Relaxed structures from a DFT study of Pt on B's site in BN (P63/mmc)

They can include metastable forms and reference structures, such as a clean host or a free molecule. Learned potentials proposed many of the starting structures, and made any amorphous part.

A periodic cell (B47N48Pt, charge -1, net moment 2 μB), relaxed in HSE06:
96
Lattice="3.7508 -6.4965 6.5286 -7.5016 0 6.5286 -5.001 -8.662 0" pbc="T T T"
B -1.262 -0.727 1.397
B -2.504 -2.887 1.547
N -2.513 -1.455 1.465
N 0.007 -1.457 1.503
B -3.717 -9.408 1.618
N -3.749 -3.588 1.585
N -1.253 -3.614 1.592
B -0.002 -2.887 1.562
B -1.264 -5.059 1.673
B -2.49 -7.241 1.764
N -2.506 -5.777 1.775
B -3.768 -5.035 1.757
N -3.632 -8.039 1.881
N -5.029 -5.619 1.893
Pt -5.347 -7.418 2.876
N 1.254 -5.051 4.842
B -3.746 -12.272 4.879
N -4.997 -11.55 4.904
N -2.497 -11.55 4.883
B -7.498 -10.105 4.934
B -2.496 -10.109 4.919
N -8.749 -9.381 4.908
N -1.246 -9.383 4.886
B -8.756 -7.936 4.947
B -6.258 -7.941 4.913
B -1.24 -7.94 4.891
N -2.486 -7.215 4.946
N 0.006 -7.216 4.851
B -2.493 -5.771 4.924
B 0.006 -5.772 4.856
N -1.245 -5.05 4.883
B -6.25 -3.604 4.921
B -3.747 -3.603 4.916
B -1.247 -3.607 4.895
N -4.998 -2.884 4.898
N -2.497 -2.886 4.907
B -4.999 -1.439 4.889
B -4.999 -10.11 4.962
N -6.249 -9.395 4.989
N -3.744 -9.389 4.978
B -3.724 -7.947 4.971
N -7.513 -7.21 5.002
N -4.979 -7.206 5.028
B -7.505 -5.77 4.983
B -4.994 -5.749 4.981
N -6.252 -5.044 4.994
N -3.742 -5.044 4.958
N -2.583 -14.479 7.753
B -3.765 -13.717 7.939
N -3.757 -12.255 8.048
B -0.001 -7.212 8.026
N -0.025 -5.769 8.013
N -6.249 -12.268 8.106
B -7.493 -11.55 8.123
B -4.994 -11.544 8.092
N -9.97 -10.139 8.063
N -7.487 -10.109 8.131
N -4.998 -10.096 8.125
N -2.513 -10.059 8.064
B -8.738 -9.39 8.117
B -6.243 -9.381 8.138
B -3.755 -9.361 8.097
B -1.249 -9.368 8.091
N -8.723 -7.948 8.149
N -3.754 -7.921 8.129
N -1.253 -7.925 8.086
B -2.499 -7.209 8.118
N -2.506 -5.77 8.134
B -3.751 -5.054 8.145
B -1.257 -5.048 8.09
N -6.248 -3.613 8.129
N -3.739 -3.618 8.127
B -4.988 -2.903 8.099
B -2.504 -11.504 8.158
N -6.241 -7.938 8.152
B -7.492 -7.219 8.157
B -5.001 -7.208 8.154
N -7.503 -5.775 8.179
N -5.005 -5.769 8.155
B -6.258 -5.049 8.158
B -7.503 -14.433 11.409
N -8.748 -13.712 11.369
N -6.253 -13.711 11.444
B -8.75 -12.274 11.404
B -6.253 -12.27 11.442
N -7.5 -11.548 11.412
B -7.499 -10.106 11.405
B -5 -10.104 11.417
N -6.248 -9.383 11.385
N -3.749 -9.382 11.405
B -6.245 -7.939 11.373
B -3.748 -7.937 11.387
N -4.997 -7.218 11.361
N -2.498 -7.216 11.395
B -4.995 -5.772 11.39
N -5.002 -11.545 11.46

A periodic cell (B47N48Pt, charge -2, net moment 1 μB), relaxed in HSE06:
96
Lattice="3.7508 -6.4965 6.5286 -7.5016 0 6.5286 -5.001 -8.662 0" pbc="T T T"
N -3.673 -8.002 1.377
N -2.494 -5.773 1.415
B -3.778 -5.038 1.404
B -1.266 -5.056 1.525
N -3.751 -3.583 1.469
B -2.508 -2.879 1.528
B -3.729 -9.375 1.554
N -1.255 -3.607 1.571
B -0.007 -2.874 1.624
N -2.518 -1.449 1.572
N -0.003 -1.446 1.672
B -1.27 -0.712 1.751
N -6.381 -8.008 2.021
Pt -4.763 -7.034 2.957
B -3.76 -7.949 4.818
B -5.017 -5.784 4.775
B -3.748 -12.276 4.914
N -5 -11.558 4.931
N -2.501 -11.557 4.887
B -7.503 -10.11 4.928
B -4.997 -10.114 4.939
B -2.506 -10.114 4.89
N -8.753 -9.385 4.901
N -3.75 -9.409 4.917
N -1.252 -9.385 4.871
B -8.757 -7.938 4.912
B -1.254 -7.937 4.902
N -2.486 -7.215 4.937
N 0.004 -7.218 4.902
B -7.507 -5.765 4.926
B -2.499 -5.773 4.94
B 0.004 -5.776 4.923
N -1.244 -5.053 4.939
N 1.254 -5.056 4.911
N -6.275 -5.037 4.925
N -3.74 -5.044 4.937
B -6.259 -3.611 4.901
B -3.75 -3.617 4.914
B -1.249 -3.612 4.933
N -5.003 -2.887 4.887
N -2.498 -2.888 4.924
B -5.002 -1.447 4.887
N -6.255 -9.395 4.972
B -6.27 -7.952 4.972
N -7.513 -7.215 4.96
N -5.012 -7.231 5.077
N -1.265 -12.178 7.902
B -10.002 -7.251 7.955
B -2.486 -11.535 8.073
N -9.981 -10.136 8.118
N -2.52 -10.076 8.089
B -8.746 -9.392 8.11
B -3.758 -9.374 8.139
B -1.258 -9.377 8.059
N -8.72 -7.95 8.059
N -1.265 -7.934 8.103
B -7.495 -7.222 8.111
B -2.509 -7.217 8.129
B -0.01 -7.218 8.112
N -7.503 -5.776 8.116
N -2.515 -5.776 8.138
N -0.032 -5.777 8.126
B -1.263 -5.056 8.136
B -6.262 -5.05 8.14
N -6.254 -3.612 8.148
B -4.997 -2.898 8.149
N -6.255 -12.274 8.169
N -3.758 -12.27 8.203
B -7.499 -11.556 8.164
B -4.991 -11.558 8.178
N -7.494 -10.115 8.157
N -5.005 -10.106 8.163
B -6.248 -9.388 8.159
N -6.245 -7.942 8.157
N -3.761 -7.931 8.156
B -5.004 -7.214 8.159
N -5.011 -5.774 8.161
B -3.759 -5.058 8.151
N -3.748 -3.62 8.158
B -3.763 -13.733 8.288
B -7.505 -14.437 11.434
N -8.752 -13.718 11.395
N -6.255 -13.714 11.406
B -8.754 -12.278 11.431
B -6.257 -12.27 11.415
N -7.505 -11.549 11.393
N -5.01 -11.544 11.421
B -7.508 -10.106 11.399
B -5.006 -10.103 11.415
N -6.255 -9.381 11.399
N -3.758 -9.379 11.423
B -6.251 -7.938 11.421
B -3.751 -7.938 11.422
N -5.001 -7.217 11.422
N -2.501 -7.22 11.406
B -4.996 -5.774 11.43

A periodic cell (B47N48Pt, charge -3), relaxed in HSE06:
96
Lattice="3.7508 -6.4965 6.5286 -7.5016 0 6.5286 -5.001 -8.662 0" pbc="T T T"
N -3.746 -3.586 1.5
B -3.705 -9.336 1.633
N -3.589 -7.962 1.619
N -1.235 -3.578 1.632
B -2.513 -2.878 1.575
B 0.007 -2.837 1.616
N -2.523 -1.444 1.62
N 0.013 -1.405 1.593
B -1.274 -0.679 1.637
N -6.38 -7.965 1.681
B -3.778 -5.058 1.741
B -1.236 -5.026 1.722
B -2.429 -7.215 1.756
N -2.443 -5.752 1.853
N -4.991 -5.501 2.529
B -4.984 -5.769 4.134
N -4.985 -7.233 4.558
N -3.717 -5.049 4.647
B -6.215 -7.934 4.699
B -3.754 -7.933 4.683
N -6.243 -5.046 4.655
B -4.982 -10.104 4.838
N -6.233 -9.386 4.837
N -3.739 -9.38 4.81
N -7.481 -7.218 4.784
N -2.483 -7.218 4.761
B -7.469 -5.763 4.763
B -2.493 -5.768 4.752
B -6.231 -3.631 4.775
B -3.726 -3.633 4.767
N -4.978 -2.89 4.785
B -3.719 -12.253 4.948
N -4.982 -11.549 4.892
N -2.493 -11.527 4.943
B -7.476 -10.109 4.87
B -2.492 -10.104 4.877
N -8.73 -9.385 4.889
N -1.231 -9.376 4.884
B -8.723 -7.933 4.884
B -1.241 -7.937 4.85
N 0.021 -7.213 4.909
B 0.021 -5.769 4.933
N -1.227 -5.052 4.895
B -1.228 -3.611 4.888
N -2.478 -2.89 4.878
B -4.975 -1.454 4.881
N 1.273 -5.047 4.99
B 2.514 -5.773 5.091
B -1.228 -12.202 5.364
Pt -1.244 -13.048 7.339
N -2.5 -10.079 8.027
B -1.247 -9.374 8.03
B -3.728 -9.373 8.077
N -3.741 -7.918 8.073
N -1.26 -7.922 8.069
B -4.976 -7.191 8.113
B -2.497 -7.2 8.085
N -2.516 -5.756 8.137
N -4.991 -5.747 8.139
B -3.749 -5.028 8.134
N -6.256 -12.254 8.214
B -7.487 -11.53 8.188
N -9.956 -10.103 8.207
N -7.469 -10.089 8.189
N -4.987 -10.086 8.165
B -8.715 -9.365 8.222
B -6.221 -9.365 8.167
N -6.211 -7.918 8.155
B -7.45 -7.191 8.214
B -0.012 -7.207 8.156
N -7.469 -5.746 8.202
B -6.238 -5.016 8.155
B -1.273 -5.035 8.208
N -6.236 -3.577 8.156
N -3.736 -3.592 8.162
B -4.979 -2.865 8.18
B -3.796 -13.721 8.31
B -2.456 -11.558 8.27
B -4.989 -11.539 8.266
N -8.663 -7.926 8.274
N -0.061 -5.769 8.259
N -3.785 -12.256 8.401
N -4.977 -11.541 11.418
B -7.477 -10.102 11.439
B -4.977 -10.102 11.42
N -6.223 -9.371 11.414
N -3.726 -9.379 11.419
N -6.226 -13.708 11.503
B -6.235 -12.25 11.479
N -7.464 -11.524 11.486
B -6.23 -7.935 11.455
B -3.725 -7.942 11.489
N -4.976 -7.213 11.51
N -2.473 -7.217 11.489
B -7.462 -14.438 11.611
N -8.726 -13.72 11.768

A periodic cell (B47N48Pt, charge +3), relaxed in HSE06:
96
Lattice="3.7508 -6.4965 6.5286 -7.5016 0 6.5286 -5.001 -8.662 0" pbc="T T T"
N -3.751 -3.598 1.529
B -2.495 -2.894 1.518
N -2.517 -1.455 1.49
N -6.367 -8.001 1.636
B -3.707 -5.016 1.63
B -1.233 -5.048 1.616
N -1.25 -3.611 1.573
B 0.005 -2.906 1.596
N 0.001 -1.45 1.626
B -1.267 -0.788 1.556
B -3.726 -9.451 1.654
B -2.435 -7.2 1.673
N -2.493 -5.77 1.667
N -3.624 -8.014 1.828
N -5.009 -5.641 1.751
Pt -5.057 -7.231 2.746
B -3.746 -12.276 4.899
N -2.498 -11.554 4.911
N -5.001 -11.549 4.905
B -7.517 -10.112 4.902
B -4.997 -10.121 4.939
B -2.483 -10.12 4.918
N -8.753 -9.382 4.885
N -6.251 -9.386 4.93
N -3.745 -9.39 4.948
N -1.247 -9.386 4.89
B -8.771 -7.944 4.903
B -1.23 -7.948 4.902
N -7.505 -7.216 4.927
N -4.996 -7.216 4.851
N -2.492 -7.218 4.943
N 0.004 -7.22 4.871
B -7.515 -5.763 4.932
B -2.487 -5.767 4.938
B 0.004 -5.778 4.884
N -1.25 -5.051 4.897
N 1.249 -5.052 4.893
N -6.254 -5.047 4.937
N -3.747 -5.046 4.945
B -6.257 -3.588 4.903
B -3.751 -3.591 4.912
B -1.253 -3.607 4.898
N -5.001 -2.885 4.89
N -2.502 -2.884 4.891
B -5.008 -1.439 4.879
B -6.304 -7.969 4.981
B -3.691 -7.972 4.98
B -5 -5.708 4.98
B -0.018 -7.223 8.035
N -0.029 -5.778 8.041
B -3.826 -13.695 8.088
N -6.258 -12.268 8.124
B -7.508 -11.551 8.136
B -5.025 -11.537 8.131
B -2.55 -11.496 8.145
N -9.983 -10.124 8.111
N -7.496 -10.107 8.136
N -5.006 -10.099 8.124
N -2.512 -10.081 8.077
B -8.736 -9.394 8.127
B -6.253 -9.376 8.134
B -3.767 -9.365 8.101
B -1.255 -9.372 8.065
N -8.73 -7.946 8.121
N -6.247 -7.936 8.12
N -3.757 -7.931 8.103
N -1.26 -7.937 8.066
B -7.483 -7.212 8.135
B -5.001 -7.21 8.142
B -2.511 -7.209 8.101
N -7.497 -5.771 8.149
N -5.003 -5.772 8.145
N -2.51 -5.773 8.118
B -3.754 -5.052 8.142
B -1.277 -5.046 8.093
N -6.251 -3.61 8.143
N -3.749 -3.614 8.136
B -4.993 -2.908 8.128
N -3.764 -12.263 8.152
B -6.245 -5.051 8.154
B -7.505 -14.438 11.424
N -6.254 -13.716 11.43
B -8.748 -12.275 11.434
B -6.256 -12.273 11.422
N -7.5 -11.552 11.421
N -5 -11.549 11.425
B -7.495 -10.11 11.403
B -5.002 -10.1 11.404
N -6.25 -9.385 11.388
N -3.751 -9.381 11.405
B -6.246 -7.942 11.388
B -3.753 -7.937 11.398
N -5 -7.218 11.399
N -2.502 -7.218 11.41
B -5.003 -5.777 11.419
N -8.753 -13.717 11.452

A periodic cell (B47N48Pt, charge +3), relaxed in DD-RSH-CAM:
96
Lattice="3.7508 -6.4965 6.5286 -7.5016 0 6.5286 -5.001 -8.662 0" pbc="T T T"
N -3.751 -3.595 1.54
B -2.495 -2.894 1.535
N -2.515 -1.456 1.519
B -3.724 -9.459 1.642
B -3.703 -5.01 1.624
B -1.231 -5.046 1.616
N -1.249 -3.609 1.585
B 0.007 -2.909 1.606
N 0 -1.452 1.636
B -1.269 -0.791 1.583
N -6.371 -8.001 1.668
B -2.428 -7.199 1.651
N -2.492 -5.77 1.658
N -5.009 -5.636 1.734
N -3.624 -8.015 1.778
Pt -5.034 -7.23 2.713
N -4.999 -7.218 4.792
B -3.747 -12.276 4.901
N -2.498 -11.553 4.911
N -5.002 -11.548 4.908
B -7.518 -10.114 4.908
B -4.999 -10.121 4.93
B -2.482 -10.12 4.912
N -8.754 -9.382 4.894
N -6.254 -9.386 4.922
N -3.745 -9.39 4.927
N -1.245 -9.387 4.893
B -8.773 -7.945 4.906
B -1.228 -7.949 4.902
N -7.506 -7.218 4.919
N -2.492 -7.219 4.924
N 0.004 -7.218 4.883
B -7.516 -5.764 4.924
B -2.487 -5.767 4.928
B 0.005 -5.777 4.892
N -1.251 -5.052 4.902
N 1.25 -5.052 4.901
N -6.254 -5.046 4.922
N -3.749 -5.047 4.928
B -6.258 -3.587 4.903
B -3.752 -3.59 4.912
B -1.253 -3.608 4.904
N -5.002 -2.884 4.894
N -2.502 -2.885 4.898
B -5.009 -1.439 4.888
B -6.309 -7.972 4.955
B -3.689 -7.975 4.951
B -5.001 -5.705 4.951
B -3.832 -13.692 8.117
N -6.259 -12.27 8.13
B -7.508 -11.551 8.137
B -5.029 -11.534 8.139
B -2.558 -11.491 8.149
N -9.982 -10.127 8.113
N -7.498 -10.107 8.135
N -5.006 -10.098 8.125
N -2.515 -10.078 8.084
B -8.736 -9.394 8.124
B -6.254 -9.378 8.133
B -3.769 -9.361 8.104
B -1.256 -9.37 8.075
N -8.727 -7.945 8.116
N -6.245 -7.937 8.115
N -3.757 -7.929 8.098
N -1.256 -7.937 8.076
B -7.479 -7.215 8.129
B -5.002 -7.209 8.135
B -2.509 -7.21 8.102
B -0.016 -7.222 8.059
N -7.498 -5.774 8.142
N -5.005 -5.772 8.133
N -2.512 -5.775 8.114
N -0.031 -5.777 8.066
B -6.247 -5.053 8.148
B -3.756 -5.054 8.136
B -1.281 -5.047 8.102
N -6.249 -3.612 8.143
N -3.748 -3.616 8.134
B -4.99 -2.911 8.129
N -3.766 -12.262 8.167
B -7.506 -14.438 11.426
N -8.752 -13.716 11.447
N -6.254 -13.715 11.432
B -8.747 -12.275 11.431
B -6.255 -12.273 11.424
N -7.499 -11.552 11.427
N -4.999 -11.549 11.428
B -7.493 -10.11 11.411
B -5.001 -10.101 11.412
N -6.248 -9.385 11.403
N -3.751 -9.38 11.414
B -6.246 -7.942 11.403
B -3.753 -7.935 11.408
N -5.001 -7.217 11.413
N -2.502 -7.217 11.419
B -5.002 -5.776 11.424

A periodic cell (B47N48Pt, charge +2, net moment 1 μB), relaxed in DD-RSH-CAM:
96
Lattice="3.7508 -6.4965 6.5286 -7.5016 0 6.5286 -5.001 -8.662 0" pbc="T T T"
B -2.504 -2.903 1.544
N -2.519 -1.465 1.456
B -1.273 -0.793 1.45
N -3.756 -3.603 1.594
N -1.251 -3.611 1.6
B 0.004 -2.908 1.598
N -0.004 -1.451 1.587
B -3.725 -9.444 1.657
B -2.453 -7.203 1.746
N -2.496 -5.771 1.748
B -1.238 -5.05 1.661
B -3.721 -5.026 1.735
N -3.629 -8.029 1.884
N -5.022 -5.623 1.881
Pt -5.19 -7.328 2.717
B -3.747 -12.274 4.894
N -2.499 -11.553 4.905
N -5 -11.547 4.903
B -7.514 -10.109 4.896
B -4.993 -10.116 4.935
B -2.487 -10.117 4.924
N -8.752 -9.382 4.88
N -6.248 -9.379 4.915
N -1.247 -9.387 4.906
B -8.768 -7.944 4.892
B -1.235 -7.947 4.919
N -7.499 -7.216 4.918
N -4.986 -7.208 4.88
N 0.002 -7.219 4.886
B -7.511 -5.761 4.937
B 0.002 -5.776 4.889
N 1.249 -5.053 4.888
N -1.25 -5.049 4.907
B -6.256 -3.593 4.919
B -3.752 -3.593 4.925
B -1.252 -3.606 4.902
N -5.003 -2.883 4.904
N -2.501 -2.881 4.897
B -5.008 -1.441 4.882
N -3.745 -9.387 4.954
B -6.285 -7.957 4.987
B -3.7 -7.961 4.985
N -2.49 -7.216 4.961
B -2.491 -5.767 4.95
B -4.996 -5.718 4.987
N -6.253 -5.046 4.956
N -3.746 -5.042 4.965
N -2.607 -14.491 7.958
B -3.831 -13.69 7.984
B -0.016 -7.22 8.008
N -0.034 -5.772 7.992
N -6.258 -12.265 8.109
N -3.765 -12.262 8.12
B -7.505 -11.543 8.129
B -5.025 -11.53 8.12
N -9.983 -10.125 8.114
N -7.498 -10.102 8.137
N -5.005 -10.094 8.128
N -2.513 -10.074 8.107
B -8.739 -9.387 8.143
B -6.254 -9.376 8.139
B -3.765 -9.361 8.111
B -1.254 -9.369 8.104
N -6.247 -7.934 8.126
N -3.754 -7.926 8.108
N -1.254 -7.933 8.074
B -5.001 -7.208 8.14
B -2.505 -7.209 8.101
N -5.004 -5.771 8.137
N -2.512 -5.771 8.111
B -3.755 -5.049 8.133
B -1.28 -5.042 8.074
N -6.249 -3.612 8.145
N -3.747 -3.611 8.129
B -4.992 -2.904 8.124
B -2.545 -11.494 8.187
N -8.736 -7.941 8.161
B -7.489 -7.213 8.156
N -7.5 -5.773 8.169
B -6.25 -5.052 8.155
B -7.507 -14.439 11.405
N -8.753 -13.718 11.412
N -6.253 -13.717 11.414
B -8.75 -12.277 11.418
B -6.255 -12.274 11.418
N -7.501 -11.554 11.419
N -5.001 -11.55 11.431
B -7.498 -10.111 11.415
B -5.003 -10.103 11.415
N -6.251 -9.387 11.403
N -3.753 -9.382 11.418
B -6.25 -7.944 11.399
B -3.753 -7.939 11.4
N -5.002 -7.22 11.402
N -2.502 -7.219 11.405
B -5.001 -5.776 11.403

A periodic cell (B47N48Pt, charge +1), relaxed in DD-RSH-CAM:
96
Lattice="3.7508 -6.4965 6.5286 -7.5016 0 6.5286 -5.001 -8.662 0" pbc="T T T"
B -1.27 -0.761 1.389
B -2.502 -2.898 1.54
N -3.752 -3.604 1.607
N -1.25 -3.611 1.603
B 0.003 -2.896 1.597
N -0.003 -1.447 1.571
B -3.726 -9.43 1.66
B -1.244 -5.051 1.681
B -2.469 -7.214 1.791
N -2.497 -5.774 1.787
B -3.734 -5.034 1.776
N -3.635 -8.033 1.929
N -5.026 -5.629 1.924
Pt -5.263 -7.363 2.711
B -3.747 -12.274 4.879
N -2.498 -11.552 4.89
N -4.999 -11.545 4.897
B -7.508 -10.105 4.893
B -4.99 -10.112 4.942
B -2.49 -10.114 4.924
N -8.75 -9.381 4.875
N -6.244 -9.375 4.923
N -1.248 -9.387 4.903
B -8.761 -7.943 4.888
B -1.238 -7.945 4.915
N -7.494 -7.215 4.927
N 0.003 -7.219 4.869
B -7.505 -5.761 4.946
B 0.002 -5.775 4.872
N 1.25 -5.053 4.857
N -1.248 -5.048 4.898
B -6.254 -3.597 4.922
B -3.749 -3.595 4.926
B -1.249 -3.606 4.895
N -5.001 -2.883 4.904
N -2.498 -2.879 4.894
B -5.006 -1.441 4.876
N -3.744 -9.384 4.971
B -6.265 -7.945 5.013
B -3.71 -7.949 5.013
N -4.979 -7.203 4.977
N -2.488 -7.215 4.974
B -2.491 -5.767 4.955
B -4.991 -5.732 5.018
N -6.25 -5.046 4.976
N -3.743 -5.04 4.98
N -2.59 -14.485 7.801
B -3.799 -13.709 7.92
N 1.237 -7.961 7.951
B -0.008 -7.22 7.982
N -0.028 -5.774 7.955
N -6.251 -12.266 8.096
N -3.756 -12.269 8.1
B -7.497 -11.544 8.121
B -5.008 -11.54 8.113
N -9.979 -10.123 8.11
N -7.492 -10.102 8.136
N -4.998 -10.098 8.131
N -2.509 -10.075 8.104
B -8.737 -9.385 8.147
B -6.246 -9.378 8.142
B -3.757 -9.363 8.112
B -1.249 -9.372 8.107
N -6.243 -7.934 8.135
N -3.75 -7.926 8.115
N -1.251 -7.934 8.069
B -4.997 -7.207 8.143
B -2.498 -7.21 8.098
N -5.001 -5.768 8.139
N -2.506 -5.77 8.104
B -3.75 -5.048 8.13
B -1.266 -5.045 8.055
N -6.247 -3.608 8.146
N -3.742 -3.61 8.123
B -4.989 -2.898 8.12
B -2.53 -11.503 8.189
N -8.735 -7.94 8.179
B -7.49 -7.213 8.169
N -7.498 -5.772 8.181
B -6.249 -5.048 8.159
B -7.506 -14.439 11.383
N -8.751 -13.718 11.369
N -6.25 -13.717 11.401
B -8.751 -12.279 11.396
B -6.254 -12.274 11.41
N -7.501 -11.554 11.406
N -5 -11.551 11.43
B -7.5 -10.112 11.408
B -5.003 -10.105 11.409
N -6.252 -9.388 11.392
N -3.752 -9.384 11.41
B -6.25 -7.944 11.383
B -3.753 -7.94 11.384
N -5.002 -7.221 11.372
N -2.501 -7.219 11.389
B -5 -5.776 11.381

A periodic cell (B47N48Pt, net moment 1 μB), relaxed in DD-RSH-CAM:
96
Lattice="3.7508 -6.4965 6.5286 -7.5016 0 6.5286 -5.001 -8.662 0" pbc="T T T"
B -1.261 -0.749 1.404
B -2.503 -2.889 1.531
N -3.748 -3.582 1.578
N -1.256 -3.62 1.591
B -0.004 -2.901 1.581
N 0.001 -1.465 1.556
B -3.726 -9.434 1.694
B -1.267 -5.063 1.679
B -3.765 -5.02 1.747
B -2.501 -7.233 1.826
N -2.517 -5.78 1.79
N -5.033 -5.596 1.854
N -3.645 -8.064 2.015
Pt -5.317 -7.4 2.804
B -3.749 -12.272 4.892
N -2.499 -11.551 4.897
N -5 -11.548 4.921
B -7.506 -10.106 4.939
B -2.494 -10.112 4.939
N -8.75 -9.38 4.896
N -1.248 -9.385 4.905
B -8.758 -7.941 4.892
B -1.241 -7.943 4.914
N -7.491 -7.217 4.918
N 0.002 -7.218 4.868
B -7.501 -5.763 4.936
B -2.494 -5.769 4.95
B 0.001 -5.773 4.875
N 1.249 -5.051 4.86
N -1.249 -5.049 4.901
B -6.254 -3.599 4.919
B -3.751 -3.598 4.929
B -1.25 -3.606 4.911
N -5.002 -2.882 4.907
N -2.5 -2.882 4.917
B -5.005 -1.439 4.886
B -4.995 -10.112 4.987
N -6.249 -9.387 5.009
N -3.745 -9.388 5.006
B -6.257 -7.953 5.016
B -3.715 -7.951 5.017
N -4.977 -7.206 5.012
N -2.488 -7.215 4.975
B -4.991 -5.74 5.003
N -6.25 -5.044 4.977
N -3.744 -5.041 4.976
N -2.577 -14.487 7.807
B -3.777 -13.707 7.909
N 1.241 -7.953 7.957
B -0.002 -7.212 7.982
N -0.022 -5.767 7.951
N -6.25 -12.265 8.092
N -3.754 -12.258 8.065
B -7.497 -11.548 8.122
B -4.999 -11.541 8.095
B -2.51 -11.484 8.146
N -9.978 -10.139 8.11
N -7.494 -10.107 8.142
N -5.001 -10.094 8.123
N -2.517 -10.048 8.063
B -6.248 -9.381 8.142
B -3.76 -9.353 8.095
B -1.249 -9.361 8.079
N -6.25 -7.936 8.144
N -3.757 -7.916 8.115
N -1.251 -7.921 8.059
B -5.005 -7.206 8.147
B -2.499 -7.205 8.094
N -5.006 -5.768 8.146
N -2.505 -5.767 8.105
B -3.751 -5.052 8.132
B -1.26 -5.044 8.051
N -6.25 -3.618 8.139
N -3.741 -3.616 8.124
B -4.992 -2.907 8.116
B -8.744 -9.391 8.156
N -8.744 -7.948 8.193
B -7.503 -7.22 8.177
N -7.509 -5.778 8.185
B -6.26 -5.054 8.159
B -7.506 -14.435 11.389
N -8.751 -13.715 11.37
N -6.249 -13.715 11.401
B -8.751 -12.276 11.404
B -6.253 -12.272 11.408
N -7.5 -11.552 11.403
N -4.999 -11.55 11.423
B -7.501 -10.109 11.408
B -5.002 -10.104 11.405
N -6.251 -9.385 11.388
N -3.752 -9.382 11.406
B -6.25 -7.941 11.383
B -3.753 -7.937 11.387
N -5.002 -7.219 11.37
N -2.501 -7.216 11.39
B -4.999 -5.773 11.389

A periodic cell (B47N48Pt, charge -1, net moment 2 μB), relaxed in DD-RSH-CAM:
96
Lattice="3.7508 -6.4965 6.5286 -7.5016 0 6.5286 -5.001 -8.662 0" pbc="T T T"
B -1.269 -0.727 1.393
B -2.505 -2.887 1.547
N -2.517 -1.457 1.469
N 0.006 -1.455 1.507
B -3.714 -9.406 1.615
N -3.749 -3.586 1.582
N -1.252 -3.613 1.589
B -0.002 -2.884 1.563
B -2.488 -7.242 1.747
B -1.263 -5.058 1.662
B -3.768 -5.033 1.739
N -2.503 -5.776 1.755
N -3.627 -8.038 1.853
N -5.025 -5.618 1.864
Pt -5.326 -7.408 2.841
B -3.746 -12.272 4.887
N -4.997 -11.549 4.908
N -2.497 -11.55 4.889
B -7.5 -10.105 4.937
B -2.495 -10.109 4.921
N -8.749 -9.381 4.914
N -1.246 -9.384 4.893
B -8.756 -7.936 4.944
B -6.258 -7.942 4.934
B -1.241 -7.941 4.898
N -2.487 -7.215 4.949
N 0.006 -7.217 4.862
B -2.493 -5.77 4.928
B 0.006 -5.773 4.867
N 1.253 -5.051 4.854
N -1.245 -5.05 4.891
B -6.251 -3.604 4.923
B -3.748 -3.602 4.921
B -1.247 -3.607 4.901
N -4.999 -2.884 4.906
N -2.497 -2.885 4.912
B -5 -1.439 4.897
B -4.998 -10.11 4.962
N -6.249 -9.393 4.988
N -3.744 -9.387 4.975
B -3.724 -7.946 4.978
N -7.51 -7.211 4.996
N -4.981 -7.206 5.032
B -7.505 -5.77 4.975
B -4.993 -5.748 4.986
N -6.252 -5.045 4.986
N -3.741 -5.043 4.959
N -2.592 -14.485 7.748
B -3.767 -13.723 7.931
N -3.756 -12.258 8.047
B -0.006 -7.214 8.026
N -0.029 -5.771 8.011
N -6.25 -12.268 8.103
B -7.493 -11.55 8.122
B -4.992 -11.547 8.09
N -9.968 -10.14 8.07
N -7.486 -10.11 8.131
N -4.998 -10.097 8.122
N -2.516 -10.058 8.067
B -8.735 -9.391 8.119
B -6.242 -9.382 8.136
B -3.756 -9.361 8.098
B -1.251 -9.367 8.091
N -8.72 -7.948 8.145
N -6.241 -7.937 8.148
N -3.756 -7.921 8.127
N -1.258 -7.925 8.086
B -5.001 -7.207 8.149
B -2.502 -7.208 8.116
N -2.507 -5.769 8.129
B -3.751 -5.053 8.142
B -1.258 -5.048 8.087
N -6.248 -3.612 8.127
N -3.74 -3.617 8.126
B -4.988 -2.902 8.101
B -2.5 -11.504 8.151
B -7.491 -7.219 8.152
N -7.501 -5.774 8.172
N -5.004 -5.768 8.151
B -6.257 -5.049 8.154
B -7.504 -14.433 11.416
N -8.749 -13.713 11.378
N -6.252 -13.712 11.44
B -8.75 -12.275 11.412
B -6.253 -12.271 11.44
N -7.5 -11.549 11.415
B -7.499 -10.107 11.411
B -5 -10.104 11.42
N -6.249 -9.383 11.393
N -3.75 -9.382 11.412
B -6.246 -7.939 11.385
B -3.749 -7.938 11.399
N -4.998 -7.219 11.374
N -2.498 -7.216 11.404
B -4.996 -5.772 11.405
N -5.001 -11.547 11.454
